Crystal record: HfW3Mo4N8 (Pm)

The starting structure is that of MoN (P6_3/mmc), with 3/8 of the Mo replaced by W and 1/8 of the Mo replaced by Hf in one ordered arrangement.

r2SCAN: meta-GGA DFT (our DFT code), gave the structure
PBEsol: plane-wave DFT (our DFT code), relaxed for itself
PET-OMAD-S: machine-learned potential, relaxed for itself
HSE06: hybrid DFT (our DFT code), relaxed for itself

Computing times, on virtual CPUs of a shared AMD EPYC server
Method | k-points | One run
r2SCAN (our DFT code) | 6×11×3 | 2.6 min on 1 CPU
r2SCAN (VASP) | 6×11×3 | not given
PBEsol (our DFT code) | 6×11×3 | 1.7 min on 1 CPU
TM (VASP) | 6×11×3 | not given
SCAN (VASP) | 6×11×3 | not given
HSE06 (our DFT code) | 6×10×3 | 2 min on 6 CPUs
PET-OMAD-S | n/a | under 1 s on 1 CPU
One run is the wall time to compute the 16-atom cell from scratch, at fixed geometry with those k-points, plus any analysis of its bands, orbitals and charges, which differs between methods.

HSE06 tends to make a metal's bands too wide and its moments too large, so a GGA is often nearer to measurement. The density of states is a broadened average over interpolated bands, and can be 20% or more from the value at the Fermi level itself. The k-mesh alone can make changes of about 3% in the density of states, so its trend here is hardly resolved.

Monoclinic, Pm (No. 6), with a = 5.033 Å, b = 2.874 Å, c = 11.388 Å, β = 90.1°
N 1b (0.159, 1/2, 0.1146), 1a (0.328, 0, 0.3858), 1b (0.173, 1/2, 0.6173), 1a (0.331, 0, 0.8817), 1a (0.673, 0, 0.1277), 1b (0.837, 1/2, 0.3719), 1a (0.666, 0, 0.6353), 1b (0.834, 1/2, 0.8653)
Mo 1a (0.976, 0, 0.5019), 1a (0.028, 0, 0.7481), 1b (0.527, 1/2, 0.9985), 1b (0.529, 1/2, 0.5032)
Hf 1b (0.487, 1/2, 0.2514)
W 1a (0.971, 0, 0.9966), 1a (0.009, 0, 0.2497), 1b (0.471, 1/2, 0.7509)

Property | r2SCAN | PBEsol | PET-OMAD-S | HSE06
Formation energy (eV/atom) | −0.552 | −0.641 | −0.663 | −0.431
Bulk modulus (GPa) | n/a | n/a | 332 | n/a
Density of states within 0.4 eV of E_F (states/eV per atom) | 0.35 | 0.39 | n/a | 0.27

At 0 K, PBEsol finds no imaginary vibration at the zone centre.